Hexagonal CaZn3Cu2 from first principles

CaZn3Cu2 was built from CaZn5 (P6/mmm) by replacing 40% of the Zn by Cu in an ordered pattern.

PBEsol: plane-wave DFT (VASP), gave the structure
PET-MAD-S 1.6: machine-learned potential, relaxed for itself

Computing times, on virtual CPUs of a shared server
Method | k-points | One run
PBEsol (VASP) | 8×8×9 | 96 s on 1 CPU
r2SCAN (VASP) | 8×8×9 | 2.9 min on 4 CPUs
PET-MAD-S 1.6 | n/a | under 1 s on 1 CPU
One run is the wall time to compute the 6-atom cell from scratch, at fixed geometry with those k-points, plus any analysis of its bands, orbitals and charges, which differs between methods.

The density of states is a broadened average over interpolated bands, and can be 20% or more from the value at the Fermi level itself.

{"space_group": "P6/mmm (No. 191)", "abc_angstrom": [5.207, 5.207, 4.059], "angles": [90, 90, 120], "sites": [["Ca", "1a", 0, 0, 0], ["Zn", "3g", 0, 0.5, 0.5], ["Cu", "2c", 0.3333, 0.6667, 0]]}

Method | Formation energy (eV/atom) | Volume per atom (Å³) | Bulk modulus (GPa) | Density of states within 0.4 eV of E_F (states/eV per atom)
PBEsol | −0.213 | 15.88 | n/a | 0.44
PET-MAD-S 1.6 | −0.268 | 16.00 | 76 | n/a

It has no band gap in PBEsol.

At 0 K, PET-MAD-S 1.6 finds no imaginary vibration in a supercell of 48 atoms. Its PBEsol energy of mixing from CaZn5 and CaCu5 in the P6/mmm structure is −34 meV/atom.